Relaxed structures: Co7P4

One point defect at a time was put into Co7P4: Co-on-P antisite (9-fold site); H interstitial. The perfect cell has 33 atoms. Its lattice was held, and the atoms relaxed.

Co7P4 (P-6m2), spin-polarized, relaxed in PBEsol:
{"group": "P-6m2", "cell": {"a": 6.5, "c": 3.173}, "sites": [["Co", "1a", 0, 0, 0], ["Co", "3j", 0.5371, 0.0742, 0], ["Co", "3k", 0.1973, 0.3947, 0.5], ["P", "1c", "1/3", "2/3", 0], ["P", "3k", 0.3565, 0.1783, 0.5]]}

Co7P4 (P-6m2), spin-polarized, relaxed in r2SCAN (doubtful):
{"group": "P-6m2", "cell": {"a": 6.505, "c": 3.238}, "sites": [["Co", "1a", 0, 0, 0], ["Co", "3j", 0.5359, 0.0718, 0], ["Co", "3k", 0.1971, 0.3942, 0.5], ["P", "1c", "1/3", "2/3", 0], ["P", "3k", 0.3616, 0.1808, 0.5]]}

A neutral Co-on-P antisite (9-fold site) in Co7P4 (P-6m2), 33-atom cell, spin-polarized, relaxed in PBEsol:
{"group": "R32", "cell": {"a": 11.259, "c": 9.519}, "sites": [["Co", "3a", 0, 0, 0], ["Co", "9d", 0, 0.2045, 0], ["Co", "9d", 0, 0.6816, 0], ["Co", "9e", 0, 0.863, 0.5], ["Co", "18f", 0.0009, 0.8614, 0.1736], ["Co", "18f", 0.0013, 0.2047, 0.6667], ["P", "6c", 0, 0, 0.3342], ["P", "9e", 0, 0.4881, 0.5], ["P", "18f", 0.0006, 0.4875, 0.1654]]}

A neutral Co-on-P antisite (9-fold site) in Co7P4 (P-6m2), 33-atom cell, spin-polarized, relaxed in r2SCAN (doubtful):
{"group": "R32", "cell": {"a": 11.267, "c": 9.715}, "sites": [["Co", "3b", 0, 0, 0.5], ["Co", "9d", 0, 0.8613, 0], ["Co", "9e", 0, 0.202, 0.5], ["Co", "9e", 0, 0.6974, 0.5], ["Co", "18f", 0.0005, 0.8605, 0.6764], ["Co", "18f", 0.0014, 0.2045, 0.1665], ["P", "6c", 0, 0, 0.1638], ["P", "9d", 0, 0.4825, 0], ["P", "18f", 0.0008, 0.4845, 0.6635]]}

A neutral H interstitial in Co7P4 (P-6m2), 33-atom cell, spin-polarized, relaxed in PBEsol:
{"group": "R3", "cell": {"a": 11.259, "c": 9.519}, "sites": [["Co", "9b", 0.0001, 0.8711, 0.0027], ["Co", "9b", 0.001, 0.871, 0.6655], ["Co", "9b", 0.0013, 0.5311, 0.5006], ["Co", "9b", 0.002, 0.5336, 0.8355], ["Co", "9b", 0.0033, 0.3342, 0.9953], ["Co", "9b", 0.1325, 0.1304, 0.3354], ["Co", "9b", 0.1368, 0.8007, 0.4997], ["H", "3a", 0, 0, 0.4029], ["P", "9b", 0.0002, 0.1534, 0.8349], ["P", "9b", 0.0021, 0.6676, 0.6676], ["P", "9b", 0.1572, 0.0003, 0.1691], ["P", "9b", 0.1664, 0.0002, 0.5083]]}

A neutral H interstitial in Co7P4 (P-6m2), 33-atom cell, spin-polarized, relaxed in r2SCAN (doubtful):
{"group": "R3", "cell": {"a": 11.267, "c": 9.715}, "sites": [["Co", "9b", 0.0005, 0.8691, 0.3345], ["Co", "9b", 0.0005, 0.8698, 0.6671], ["Co", "9b", 0.0005, 0.5301, 0.166], ["Co", "9b", 0.0029, 0.5328, 0.5028], ["Co", "9b", 0.0172, 0.3469, 0.6659], ["Co", "9b", 0.1359, 0.1291, 0.001], ["Co", "9b", 0.1367, 0.8027, 0.1682], ["H", "3a", 0, 0, 0.0623], ["P", "9b", 0.0013, 0.6668, 0.3345], ["P", "9b", 0.1523, 0.0002, 0.501], ["P", "9b", 0.1529, 0.0003, 0.831], ["P", "9b", 0.1628, 0.0009, 0.1785]]}
